Relaxed structures: TaRh2

Biaxial strain was applied to TaRh2 in the (001) plane. Positive strain is tensile. The atoms and the rest of the lattice relaxed, so that the only stress is the imposed one.

TaRh2 (Cmmm), relaxed in r2SCAN+SOC (our DFT code):
{"group": "Cmmm", "cell": {"a": 3.912, "b": 11.993, "c": 3.806}, "sites": [["Rh", "2a", 0, 0, 0], ["Rh", "2c", 0, 0.5, 0.5], ["Rh", "4j", 0, 0.1671, 0.5], ["Ta", "4i", 0, 0.3459, 0]]}

TaRh2 (Cmmm), relaxed in r2SCAN-L (VASP):
{"group": "Cmmm", "cell": {"a": 3.939, "b": 12.056, "c": 3.831}, "sites": [["Rh", "2a", 0, 0, 0], ["Rh", "2c", 0, 0.5, 0.5], ["Rh", "4j", 0, 0.1672, 0.5], ["Ta", "4i", 0, 0.3454, 0]]}

TaRh2 (Cmmm), relaxed in HSE06 (our DFT code):
{"group": "Cmmm", "cell": {"a": 3.9, "b": 11.974, "c": 3.788}, "sites": [["Rh", "2a", 0, 0, 0], ["Rh", "2c", 0, 0.5, 0.5], ["Rh", "4j", 0, 0.1673, 0.5], ["Ta", "4i", 0, 0.3471, 0]]}

TaRh2 (Cmmm), relaxed in HSEsol+SOC (our DFT code):
{"group": "Cmmm", "cell": {"a": 3.872, "b": 11.885, "c": 3.765}, "sites": [["Rh", "2a", 0, 0, 0], ["Rh", "2c", 0, 0.5, 0.5], ["Rh", "4j", 0, 0.1672, 0.5], ["Ta", "4i", 0, 0.3469, 0]]}

TaRh2 (Cmmm), -1.6% biaxial strain in the (001) plane, relaxed in r2SCAN (our DFT code):
{"group": "Cmmm", "cell": {"a": 3.849, "b": 11.802, "c": 3.868}, "sites": [["Rh", "2a", 0, 0, 0], ["Rh", "2c", 0, 0.5, 0.5], ["Rh", "4j", 0, 0.1663, 0.5], ["Ta", "4i", 0, 0.3454, 0]]}

TaRh2 (Cmmm), -1.6% biaxial strain in the (001) plane, relaxed in PBEsol (our DFT code):
{"group": "Cmmm", "cell": {"a": 3.827, "b": 11.734, "c": 3.858}, "sites": [["Rh", "2a", 0, 0, 0], ["Rh", "2c", 0, 0.5, 0.5], ["Rh", "4j", 0, 0.166, 0.5], ["Ta", "4i", 0, 0.3449, 0]]}

TaRh2 (Cmmm), -1.6% biaxial strain in the (001) plane, relaxed in HSE06 (our DFT code):
{"group": "Cmmm", "cell": {"a": 3.838, "b": 11.783, "c": 3.845}, "sites": [["Rh", "2a", 0, 0, 0], ["Rh", "2c", 0, 0.5, 0.5], ["Rh", "4j", 0, 0.1667, 0.5], ["Ta", "4i", 0, 0.3466, 0]]}

TaRh2 (Cmmm), -1.6% biaxial strain in the (001) plane, relaxed in HSEsol+SOC (our DFT code):
{"group": "Cmmm", "cell": {"a": 3.81, "b": 11.695, "c": 3.822}, "sites": [["Rh", "2a", 0, 0, 0], ["Rh", "2c", 0, 0.5, 0.5], ["Rh", "4j", 0, 0.1666, 0.5], ["Ta", "4i", 0, 0.3464, 0]]}

TaRh2 (Cmmm), -0.8% biaxial strain in the (001) plane, relaxed in r2SCAN (our DFT code):
{"group": "Cmmm", "cell": {"a": 3.88, "b": 11.898, "c": 3.838}, "sites": [["Rh", "2a", 0, 0, 0], ["Rh", "2c", 0, 0.5, 0.5], ["Rh", "4j", 0, 0.1666, 0.5], ["Ta", "4i", 0, 0.3456, 0]]}

TaRh2 (Cmmm), -0.8% biaxial strain in the (001) plane, relaxed in PBEsol (our DFT code):
{"group": "Cmmm", "cell": {"a": 3.858, "b": 11.829, "c": 3.828}, "sites": [["Rh", "2a", 0, 0, 0], ["Rh", "2c", 0, 0.5, 0.5], ["Rh", "4j", 0, 0.1663, 0.5], ["Ta", "4i", 0, 0.3452, 0]]}

TaRh2 (Cmmm), -0.8% biaxial strain in the (001) plane, relaxed in HSE06 (our DFT code):
{"group": "Cmmm", "cell": {"a": 3.869, "b": 11.879, "c": 3.816}, "sites": [["Rh", "2a", 0, 0, 0], ["Rh", "2c", 0, 0.5, 0.5], ["Rh", "4j", 0, 0.167, 0.5], ["Ta", "4i", 0, 0.3469, 0]]}

TaRh2 (Cmmm), -0.8% biaxial strain in the (001) plane, relaxed in HSEsol+SOC (our DFT code):
{"group": "Cmmm", "cell": {"a": 3.841, "b": 11.79, "c": 3.793}, "sites": [["Rh", "2a", 0, 0, 0], ["Rh", "2c", 0, 0.5, 0.5], ["Rh", "4j", 0, 0.1669, 0.5], ["Ta", "4i", 0, 0.3467, 0]]}

TaRh2 (Cmmm), +0.8% biaxial strain in the (001) plane, relaxed in r2SCAN (our DFT code):
{"group": "Cmmm", "cell": {"a": 3.943, "b": 12.09, "c": 3.777}, "sites": [["Rh", "2a", 0, 0, 0], ["Rh", "2c", 0, 0.5, 0.5], ["Rh", "4j", 0, 0.1675, 0.5], ["Ta", "4i", 0, 0.3462, 0]]}

TaRh2 (Cmmm), +0.8% biaxial strain in the (001) plane, relaxed in PBEsol (our DFT code):
{"group": "Cmmm", "cell": {"a": 3.92, "b": 12.02, "c": 3.768}, "sites": [["Rh", "2a", 0, 0, 0], ["Rh", "2c", 0, 0.5, 0.5], ["Rh", "4j", 0, 0.1671, 0.5], ["Ta", "4i", 0, 0.3457, 0]]}

TaRh2 (Cmmm), +0.8% biaxial strain in the (001) plane, relaxed in HSE06 (our DFT code):
{"group": "Cmmm", "cell": {"a": 3.931, "b": 12.07, "c": 3.76}, "sites": [["Rh", "2a", 0, 0, 0], ["Rh", "2c", 0, 0.5, 0.5], ["Rh", "4j", 0, 0.1677, 0.5], ["Ta", "4i", 0, 0.3473, 0]]}

TaRh2 (Cmmm), +0.8% biaxial strain in the (001) plane, relaxed in HSEsol+SOC (our DFT code):
{"group": "Cmmm", "cell": {"a": 3.903, "b": 11.98, "c": 3.737}, "sites": [["Rh", "2a", 0, 0, 0], ["Rh", "2c", 0, 0.5, 0.5], ["Rh", "4j", 0, 0.1676, 0.5], ["Ta", "4i", 0, 0.3471, 0]]}

TaRh2 (Cmmm), +1.6% biaxial strain in the (001) plane, relaxed in r2SCAN (our DFT code):
{"group": "Cmmm", "cell": {"a": 3.974, "b": 12.186, "c": 3.747}, "sites": [["Rh", "2a", 0, 0, 0], ["Rh", "2c", 0, 0.5, 0.5], ["Rh", "4j", 0, 0.168, 0.5], ["Ta", "4i", 0, 0.3464, 0]]}

TaRh2 (Cmmm), +1.6% biaxial strain in the (001) plane, relaxed in PBEsol (our DFT code):
{"group": "Cmmm", "cell": {"a": 3.951, "b": 12.115, "c": 3.738}, "sites": [["Rh", "2a", 0, 0, 0], ["Rh", "2c", 0, 0.5, 0.5], ["Rh", "4j", 0, 0.1676, 0.5], ["Ta", "4i", 0, 0.346, 0]]}

TaRh2 (Cmmm), +1.6% biaxial strain in the (001) plane, relaxed in r2SCAN+SOC (our DFT code):
{"group": "Cmmm", "cell": {"a": 3.975, "b": 12.184, "c": 3.746}, "sites": [["Rh", "2a", 0, 0, 0], ["Rh", "2c", 0, 0.5, 0.5], ["Rh", "4j", 0, 0.168, 0.5], ["Ta", "4i", 0, 0.3463, 0]]}

TaRh2 (Cmmm), +1.6% biaxial strain in the (001) plane, relaxed in r2SCAN-L (VASP):
{"group": "Cmmm", "cell": {"a": 4.001, "b": 12.248, "c": 3.769}, "sites": [["Rh", "2a", 0, 0, 0], ["Rh", "2c", 0, 0.5, 0.5], ["Rh", "4j", 0, 0.1681, 0.5], ["Ta", "4i", 0, 0.3458, 0]]}

TaRh2 (Cmmm), +1.6% biaxial strain in the (001) plane, relaxed in HSE06 (our DFT code):
{"group": "Cmmm", "cell": {"a": 3.962, "b": 12.166, "c": 3.732}, "sites": [["Rh", "2a", 0, 0, 0], ["Rh", "2c", 0, 0.5, 0.5], ["Rh", "4j", 0, 0.1681, 0.5], ["Ta", "4i", 0, 0.3475, 0]]}

TaRh2 (Cmmm), +1.6% biaxial strain in the (001) plane, relaxed in HSEsol+SOC (our DFT code):
{"group": "Cmmm", "cell": {"a": 3.934, "b": 12.075, "c": 3.709}, "sites": [["Rh", "2a", 0, 0, 0], ["Rh", "2c", 0, 0.5, 0.5], ["Rh", "4j", 0, 0.168, 0.5], ["Ta", "4i", 0, 0.3473, 0]]}

TaRh2 (Cmmm), +1.6% biaxial strain in the (001) plane, relaxed in optB88-vdW (CP2K):
{"group": "Cmmm", "cell": {"a": 4.008, "b": 12.278, "c": 3.772}, "sites": [["Rh", "2a", 0, 0, 0], ["Rh", "2c", 0, 0.5, 0.5], ["Rh", "4j", 0, 0.1685, 0.5], ["Ta", "4i", 0, 0.3462, 0]]}

TaRh2 (Cmmm), +1.6% biaxial strain in the (001) plane, other dimensions held, relaxed in r2SCAN (our DFT code):
{"group": "Cmmm", "cell": {"a": 3.974, "b": 12.186, "c": 3.808}, "sites": [["Rh", "2a", 0, 0, 0], ["Rh", "2c", 0, 0.5, 0.5], ["Rh", "4j", 0, 0.1675, 0.5], ["Ta", "4i", 0, 0.3466, 0]]}

TaRh2 (Cmmm), +1.6% biaxial strain in the (001) plane, other dimensions held, relaxed in PBEsol (our DFT code):
{"group": "Cmmm", "cell": {"a": 3.951, "b": 12.115, "c": 3.798}, "sites": [["Rh", "2a", 0, 0, 0], ["Rh", "2c", 0, 0.5, 0.5], ["Rh", "4j", 0, 0.1672, 0.5], ["Ta", "4i", 0, 0.3462, 0]]}

TaRh2 (Cmmm), +1.6% biaxial strain in the (001) plane, other dimensions held, relaxed in HSE06 (our DFT code):
{"group": "Cmmm", "cell": {"a": 3.962, "b": 12.166, "c": 3.788}, "sites": [["Rh", "2a", 0, 0, 0], ["Rh", "2c", 0, 0.5, 0.5], ["Rh", "4j", 0, 0.1678, 0.5], ["Ta", "4i", 0, 0.3478, 0]]}

TaRh2 (Cmmm), +1.6% biaxial strain in the (001) plane, other dimensions held, relaxed in HSEsol+SOC (our DFT code):
{"group": "Cmmm", "cell": {"a": 3.934, "b": 12.075, "c": 3.764}, "sites": [["Rh", "2a", 0, 0, 0], ["Rh", "2c", 0, 0.5, 0.5], ["Rh", "4j", 0, 0.1676, 0.5], ["Ta", "4i", 0, 0.3476, 0]]}
